Relaxed structures: Ba2ZrTiO6

In Ba2ZrTiO6, one Ti atom in 4 was replaced by Sn, Hf or Ta. All runs used one cell of 40 atoms, in which the atoms and the lattice relaxed.

Ba2ZrTiO6 (P4mm), relaxed in PBEsol (VASP):
{"group": "P4mm", "cell": {"a": 5.747, "c": 4.18}, "sites": [["Ba", "2c", 0, 0.5, 0.417], ["O", "1a", 0, 0, 0.4554], ["O", "1b", 0.5, 0.5, 0.4306], ["O", "4d", 0.242, 0.242, 0.9364], ["Ti", "1a", 0, 0, 0.8881], ["Zr", "1b", 0.5, 0.5, 0.9263]]}

Sn substituting for Ti in Ba2ZrTiO6 (P4mm), 1 in 4, relaxed in PBEsol (VASP):
{"group": "I4mm", "cell": {"a": 11.571, "c": 8.31}, "sites": [["Ba", "8d", 0, 0.2509, 0.2101], ["Ba", "8d", 0, 0.2516, 0.7126], ["O", "2a", 0, 0, 0.2048], ["O", "2a", 0, 0, 0.7229], ["O", "4b", 0, 0.5, 0.2276], ["O", "8c", 0.1211, 0.1211, 0.9637], ["O", "8c", 0.1249, 0.1249, 0.4646], ["O", "8c", 0.2498, 0.2498, 0.2146], ["O", "16e", 0.1203, 0.3786, 0.968], ["Sn", "2a", 0, 0, 0.4623], ["Ti", "2a", 0, 0, 0.9613], ["Ti", "4b", 0, 0.5, 0.446], ["Zr", "8c", 0.2485, 0.2485, 0.9638]]}

Hf substituting for Ti in Ba2ZrTiO6 (P4mm), 1 in 4, relaxed in PBEsol (VASP):
{"group": "I4mm", "cell": {"a": 11.583, "c": 8.322}, "sites": [["Ba", "8d", 0, 0.2508, 0.2086], ["Ba", "8d", 0, 0.2525, 0.711], ["Hf", "2a", 0, 0, 0.4571], ["O", "2a", 0, 0, 0.2129], ["O", "2a", 0, 0, 0.7232], ["O", "4b", 0, 0.5, 0.2275], ["O", "8c", 0.1205, 0.1205, 0.9645], ["O", "8c", 0.1254, 0.1254, 0.4685], ["O", "8c", 0.2491, 0.2491, 0.2151], ["O", "16e", 0.1202, 0.3786, 0.9679], ["Ti", "2a", 0, 0, 0.9527], ["Ti", "4b", 0, 0.5, 0.4455], ["Zr", "8c", 0.2483, 0.2483, 0.9633]]}

Ta substituting for Ti in Ba2ZrTiO6 (P4mm), 1 in 4, spin-polarized, relaxed in PBEsol (VASP):
{"group": "I4mm", "cell": {"a": 11.57, "c": 8.284}, "sites": [["Ba", "8d", 0, 0.2525, 0.2099], ["Ba", "8d", 0, 0.2536, 0.713], ["O", "2a", 0, 0, 0.2218], ["O", "2a", 0, 0, 0.7132], ["O", "4b", 0, 0.5, 0.2254], ["O", "8c", 0.1207, 0.1207, 0.9634], ["O", "8c", 0.1219, 0.1219, 0.4665], ["O", "8c", 0.2493, 0.2493, 0.2148], ["O", "16e", 0.1212, 0.3786, 0.9671], ["Ta", "2a", 0, 0, 0.4602], ["Ti", "2a", 0, 0, 0.9532], ["Ti", "4b", 0, 0.5, 0.4479], ["Zr", "8c", 0.2478, 0.2478, 0.9644]]}
